Relaxed structures: CdHg4Zn2Te7

In CdHg4Zn2Te7, one Te atom in 14 (site 3 of 7) was replaced by Se, Sb or Bi. All runs used one cell of 28 atoms, in which the atoms and the lattice relaxed.

CdHg4Zn2Te7 (Imm2), relaxed in r2SCAN:
{"group": "Imm2", "cell": {"a": 4.539, "b": 4.539, "c": 45.34}, "sites": [["Cd", "2a", 0, 0, 0.7175], ["Hg", "2a", 0, 0, 0.1429], ["Hg", "2a", 0, 0, 0.292], ["Hg", "2a", 0, 0, 0.5683], ["Hg", "2a", 0, 0, 0.9936], ["Te", "2b", 0, 0.5, 0.0309], ["Te", "2b", 0, 0.5, 0.1804], ["Te", "2b", 0, 0.5, 0.3295], ["Te", "2b", 0, 0.5, 0.4561], ["Te", "2b", 0, 0.5, 0.6056], ["Te", "2b", 0, 0.5, 0.7546], ["Te", "2b", 0, 0.5, 0.8928], ["Zn", "2a", 0, 0, 0.4246], ["Zn", "2a", 0, 0, 0.8609]]}

CdHg4Zn2Te7 (Imm2), relaxed in PBEsol:
{"group": "Imm2", "cell": {"a": 4.501, "b": 4.502, "c": 44.871}, "sites": [["Cd", "2b", 0, 0.5, 0.7175], ["Hg", "2b", 0, 0.5, 0.143], ["Hg", "2b", 0, 0.5, 0.2919], ["Hg", "2b", 0, 0.5, 0.5684], ["Hg", "2b", 0, 0.5, 0.9937], ["Te", "2a", 0, 0, 0.031], ["Te", "2a", 0, 0, 0.1804], ["Te", "2a", 0, 0, 0.3293], ["Te", "2a", 0, 0, 0.4562], ["Te", "2a", 0, 0, 0.6057], ["Te", "2a", 0, 0, 0.7545], ["Te", "2a", 0, 0, 0.8928], ["Zn", "2b", 0, 0.5, 0.4247], ["Zn", "2b", 0, 0.5, 0.8609]]}

CdHg4Zn2Te7 (Imm2), relaxed in r2SCAN+D3(BJ)-ATM:
{"group": "Imm2", "cell": {"a": 4.517, "b": 4.517, "c": 45.137}, "sites": [["Cd", "2a", 0, 0, 0.7176], ["Hg", "2a", 0, 0, 0.143], ["Hg", "2a", 0, 0, 0.2921], ["Hg", "2a", 0, 0, 0.5683], ["Hg", "2a", 0, 0, 0.9935], ["Te", "2b", 0, 0.5, 0.0309], ["Te", "2b", 0, 0.5, 0.1805], ["Te", "2b", 0, 0.5, 0.3296], ["Te", "2b", 0, 0.5, 0.456], ["Te", "2b", 0, 0.5, 0.6056], ["Te", "2b", 0, 0.5, 0.7547], ["Te", "2b", 0, 0.5, 0.8928], ["Zn", "2a", 0, 0, 0.4246], ["Zn", "2a", 0, 0, 0.861]]}

Se substituting for Te (site 3 of 7) in CdHg4Zn2Te7 (Imm2), 1 in 14, relaxed in r2SCAN:
28
Lattice="-4.521 4.5178 0 -4.521 -4.5178 0 2.2605 2.2589 22.5593" pbc="T T T"
Te -6.781 0 1.407
Te -2.26 0 1.414
Hg -6.725 2.256 3.116
Hg -2.317 2.262 3.116
Te -4.521 -2.259 4.761
Te -4.521 2.259 4.872
Hg -4.52 -0.068 6.52
Hg -0.001 0.068 6.52
Te -6.781 0 8.223
Te -2.26 0 8.225
Cd -6.646 2.259 9.914
Cd -2.396 2.259 9.914
Te 0 2.259 11.44
Se -4.521 2.259 11.516
Hg -4.522 0.034 13.085
Hg -4.52 4.483 13.085
Te -2.26 0 14.785
Te -2.26 4.518 14.788
Zn -2.274 -2.257 16.22
Zn -2.247 2.257 16.22
Te -4.521 2.259 17.66
Te 0 2.259 17.682
Zn -4.528 0.007 19.125
Zn -4.514 4.511 19.125
Te -2.26 0 20.548
Te -2.26 4.518 20.566
Hg -2.265 -2.246 22.271
Hg -2.256 2.246 22.271

Se substituting for Te (site 3 of 7) in CdHg4Zn2Te7 (Imm2), 1 in 14, relaxed in PBEsol:
28
Lattice="-4.485 4.4794 0 -4.4849 -4.4794 0 2.2425 2.2397 22.3264" pbc="T T T"
Te -6.727 0 1.397
Te -2.242 0 1.404
Hg -6.685 2.237 3.087
Hg -2.285 2.243 3.087
Te -4.485 -2.24 4.723
Te -4.485 2.24 4.812
Hg -4.484 -0.053 6.454
Hg -0.001 0.053 6.454
Te -6.727 0 8.135
Te -2.242 0 8.136
Cd -6.601 2.239 9.809
Cd -2.369 2.24 9.809
Te 0 2.24 11.321
Se -4.485 2.24 11.391
Hg -4.486 0.041 12.944
Hg -4.484 4.438 12.944
Te -2.242 0 14.627
Te -2.243 4.479 14.629
Zn -2.257 -2.239 16.05
Zn -2.228 2.239 16.05
Te -4.485 2.24 17.477
Te 0 2.24 17.501
Zn -4.49 0.007 18.93
Zn -4.48 4.472 18.93
Te -2.242 0 20.344
Te -2.242 4.479 20.36
Hg -2.246 -2.23 22.046
Hg -2.239 2.23 22.046

Se substituting for Te (site 3 of 7) in CdHg4Zn2Te7 (Imm2), 1 in 14, relaxed in r2SCAN+D3(BJ)-ATM:
28
Lattice="-4.4991 4.4954 0 -4.4991 -4.4955 0 2.2495 2.2477 22.4558" pbc="T T T"
Te -6.749 0 1.399
Te -2.25 0 1.407
Hg -6.683 2.243 3.101
Hg -2.315 2.252 3.101
Te -4.499 -2.248 4.73
Te -4.499 2.248 4.857
Hg -4.498 -0.077 6.49
Hg -0.001 0.077 6.49
Te -6.749 0 8.186
Te -2.25 0 8.187
Cd -6.609 2.247 9.87
Cd -2.389 2.248 9.87
Te 0 2.248 11.383
Se -4.499 2.248 11.471
Hg -4.5 0.031 13.027
Hg -4.498 4.465 13.027
Te -2.25 0 14.72
Te -2.25 4.495 14.723
Zn -2.262 -2.246 16.147
Zn -2.237 2.246 16.147
Te -4.499 2.248 17.579
Te 0 2.248 17.601
Zn -4.507 0.007 19.036
Zn -4.491 4.489 19.036
Te -2.25 0 20.449
Te -2.25 4.495 20.472
Hg -2.254 -2.232 22.166
Hg -2.245 2.232 22.166

Sb substituting for Te (site 3 of 7) in CdHg4Zn2Te7 (Imm2), 1 in 14, relaxed in r2SCAN:
28
Lattice="-4.5162 4.4941 0 -4.5163 -4.4942 0 2.2582 2.2471 22.9223" pbc="T T T"
Te -6.774 0 1.413
Te -2.258 0 1.418
Hg -2.29 -2.249 3.135
Hg -2.226 2.249 3.135
Te -4.516 2.247 4.803
Te -4.516 -2.247 4.867
Hg -4.516 0.039 6.562
Hg -4.517 4.455 6.562
Te -6.774 0 8.258
Te -2.258 0 8.259
Cd -2.313 -2.248 9.998
Cd -2.203 2.248 9.998
Sb -4.516 2.247 11.546
Te 0 2.247 11.759
Hg -4.515 0.206 13.359
Hg -4.517 4.288 13.359
Te -2.258 0 15.115
Te -2.258 4.494 15.113
Zn -2.272 -2.248 16.552
Zn -2.244 2.248 16.552
Te -4.516 2.247 18.009
Te 0 2.247 18.026
Zn -4.512 0.006 19.471
Zn -4.52 4.488 19.471
Te -2.258 0 20.92
Te -2.258 4.494 20.909
Hg -6.777 2.24 22.633
Hg -2.255 2.254 22.633

Sb substituting for Te (site 3 of 7) in CdHg4Zn2Te7 (Imm2), 1 in 14, relaxed in PBEsol:
28
Lattice="-4.4776 4.4548 0 -4.4777 -4.455 0 2.2389 2.2275 22.6874" pbc="T T T"
Te -6.716 0 1.403
Te -2.239 0 1.406
Hg -2.263 -2.229 3.106
Hg -2.215 2.229 3.106
Te -4.478 -2.228 4.816
Te -4.478 2.227 4.762
Hg -4.477 0.03 6.497
Hg -4.478 4.424 6.497
Te -6.716 0 8.176
Te -2.239 0 8.177
Cd -2.285 -2.228 9.892
Cd -2.193 2.228 9.892
Sb -4.478 2.227 11.435
Te 0 2.227 11.628
Hg -4.477 0.174 13.22
Hg -4.478 4.28 13.22
Te -2.239 0 14.949
Te -2.239 4.455 14.947
Zn -2.249 -2.228 16.378
Zn -2.229 2.228 16.378
Te -4.478 2.227 17.823
Te 0 2.227 17.836
Zn -4.474 0.005 19.274
Zn -4.481 4.45 19.274
Te -2.239 0 20.71
Te -2.239 4.455 20.7
Hg -6.718 2.221 22.406
Hg -2.237 2.233 22.406

Sb substituting for Te (site 3 of 7) in CdHg4Zn2Te7 (Imm2), 1 in 14, relaxed in r2SCAN+D3(BJ)-ATM:
28
Lattice="-4.4916 4.4712 0 -4.4916 -4.4712 0 2.2458 2.2356 22.8277" pbc="T T T"
Te -6.737 0 1.405
Te -2.246 0 1.411
Hg -2.286 -2.239 3.12
Hg -2.206 2.239 3.12
Te -4.492 2.236 4.775
Te -4.492 -2.236 4.855
Hg -4.491 0.048 6.536
Hg -4.493 4.424 6.536
Te -6.737 0 8.227
Te -2.246 0 8.228
Cd -2.31 -2.236 9.96
Cd -2.182 2.236 9.96
Sb -4.492 2.236 11.492
Te 0 2.236 11.726
Hg -4.49 0.21 13.306
Hg -4.493 4.261 13.306
Te -2.246 0 15.053
Te -2.246 4.471 15.051
Zn -2.26 -2.237 16.483
Zn -2.231 2.237 16.483
Te -4.492 2.236 17.933
Te 0 2.236 17.951
Zn -4.486 0.007 19.388
Zn -4.497 4.464 19.388
Te -2.246 0 20.832
Te -2.246 4.471 20.817
Hg -6.741 2.226 22.536
Hg -2.242 2.245 22.536

Bi substituting for Te (site 3 of 7) in CdHg4Zn2Te7 (Imm2), 1 in 14, relaxed in r2SCAN:
28
Lattice="-4.5101 4.5012 0 -4.5102 -4.5013 0 2.2551 2.2506 23.0714" pbc="T T T"
Te -6.765 0 1.419
Te -2.255 0 1.422
Hg -2.313 -2.252 3.128
Hg -2.198 2.252 3.128
Te -4.51 2.251 4.784
Te -4.51 -2.251 4.897
Hg -4.51 0.068 6.551
Hg -4.511 4.433 6.551
Te -6.765 0 8.27
Te -2.255 0 8.271
Cd -2.4 -2.251 9.986
Cd -2.11 2.251 9.986
Bi -4.51 2.251 11.585
Te 0 2.251 11.853
Hg -4.509 0.203 13.514
Hg -4.511 4.298 13.514
Te -2.255 0 15.264
Te -2.255 4.501 15.261
Zn -2.267 -2.252 16.704
Zn -2.243 2.252 16.704
Te -4.51 2.251 18.163
Te 0 2.251 18.176
Zn -4.503 0.005 19.622
Zn -0.007 -0.005 19.622
Te -2.255 0 21.077
Te -2.255 4.501 21.058
Hg -6.767 2.238 22.779
Hg -2.253 2.264 22.779

Bi substituting for Te (site 3 of 7) in CdHg4Zn2Te7 (Imm2), 1 in 14, relaxed in PBEsol:
28
Lattice="-4.4753 4.4614 0 -4.4752 -4.4613 0 2.2376 2.2306 22.8241" pbc="T T T"
Te -6.713 0 1.407
Te -2.238 0 1.408
Hg -2.281 -2.231 3.1
Hg -2.194 2.231 3.1
Te -4.475 2.231 4.742
Te -4.475 -2.231 4.837
Hg -4.475 0.054 6.486
Hg -4.476 4.407 6.486
Te -6.713 0 8.182
Te -2.238 0 8.183
Cd -2.366 -2.231 9.879
Cd -2.109 2.231 9.879
Bi -4.475 2.231 11.473
Te 0 2.231 11.717
Hg -4.474 0.159 13.363
Hg -4.477 4.302 13.363
Te -2.238 0 15.089
Te -2.238 4.461 15.086
Zn -2.244 -2.232 16.52
Zn -2.231 2.232 16.52
Te -4.475 2.231 17.967
Te 0 2.231 17.973
Zn -4.469 0.003 19.413
Zn -0.006 -0.003 19.413
Te -2.238 4.461 20.837
Te -2.238 0 20.854
Hg -6.714 2.22 22.542
Hg -2.237 2.241 22.542

Bi substituting for Te (site 3 of 7) in CdHg4Zn2Te7 (Imm2), 1 in 14, relaxed in r2SCAN+D3(BJ)-ATM:
28
Lattice="-4.4858 4.477 0 -4.4859 -4.4771 0 2.2429 2.2385 22.9731" pbc="T T T"
Te -6.729 0 1.411
Te -2.243 0 1.416
Hg -2.313 -2.241 3.115
Hg -2.173 2.241 3.115
Te -4.486 2.238 4.752
Te -4.486 -2.239 4.89
Hg -4.485 0.081 6.526
Hg -4.487 4.396 6.526
Te -6.729 0 8.239
Te -2.243 0 8.24
Cd -2.4 -2.239 9.949
Cd -2.086 2.239 9.949
Bi -4.486 2.238 11.522
Te 0 2.239 11.823
Hg -4.484 0.211 13.456
Hg -4.488 4.265 13.456
Te -2.243 0 15.199
Te -2.243 4.477 15.195
Zn -2.256 -2.241 16.631
Zn -2.23 2.241 16.631
Te -4.486 2.238 18.081
Te 0 2.239 18.097
Zn -4.477 0.006 19.535
Zn -0.009 -0.006 19.535
Te -2.243 0 20.986
Te -2.243 4.477 20.961
Hg -6.732 2.222 22.68
Hg -2.24 2.255 22.68
